Ga3AlAsSb3 (Pmm2)

The starting structure is that of GaSb (F-43m), with 1/4 of the Sb replaced by As and 1/4 of the Ga replaced by Al in one ordered arrangement.

We optimised the atoms and lattice with plane-wave r2SCAN in our DFT code, keeping the symmetry. For comparison we relaxed it with the hybrid HSE06 (VASP) and PBEsol (our DFT code).

Computing times, on virtual CPUs of a shared AMD EPYC server
Method | k-points | One run
r2SCAN (our DFT code) | 6×3×4 | 66 s on 1 CPU
r2SCAN (VASP) | 6×3×4 | not given
PBEsol (our DFT code) | 6×3×4 | 38 s on 1 CPU
HLE17 (VASP) | 6×3×4 | not given
rSCAN (GPAW) | 6×3×4 | not given
SCAN0 (VASP) | 4×2×3 | not given
HSE06 (VASP) | 4×2×3 | not given
One run is the wall time to compute the 8-atom cell from scratch, at fixed geometry with those k-points, plus any analysis of its bands, orbitals and charges, which differs between methods. Semilocal runs correct the energies, forces and stresses of HSE06 (VASP) for a coarse k-mesh, and a single run's time leaves them out.

Spin-orbit coupling is left out of the properties listed below, though the crystal holds Sb. The HSE06 k-mesh is coarse, which can put its gap about 0.05 eV off.

data_Ga3AlAsSb3
_symmetry_space_group_name_H-M 'Pmm2'
_symmetry_Int_Tables_number 25
_cell_length_a 4.262
_cell_length_b 8.532
_cell_length_c 6.006
_cell_angle_alpha 90
_cell_angle_beta 90
_cell_angle_gamma 90
loop_
_atom_site_label
_atom_site_fract_x
_atom_site_fract_y
_atom_site_fract_z
Al1 0.5 0 0.5281
Ga1 0 0.2376 0.9913
Ga2 0.5 0.5 0.4901
As1 0 0 0.751
Sb1 0.5 0.2424 0.25
Sb2 0 0.5 0.7483

At 0 K, r2SCAN finds no imaginary vibration at the zone centre.

Method | Band gap (eV) | Formation energy (eV/atom) | Volume per atom (Å³) | Bulk modulus (GPa)
r2SCAN | 0.52 | −0.292 | 27.30 | n/a
HSE06 | 0.85 | −0.310 | 27.40 | n/a
PBEsol | 0.20 | −0.164 | 27.05 | 56

In r2SCAN the gap is indirect; the valence edge is mainly Sb p. SCAN0 typically makes a semiconductor's gap 0.7 eV too wide. The hybrid SCAN0 in the program VASP disagrees on the band gap, giving 1.53 eV.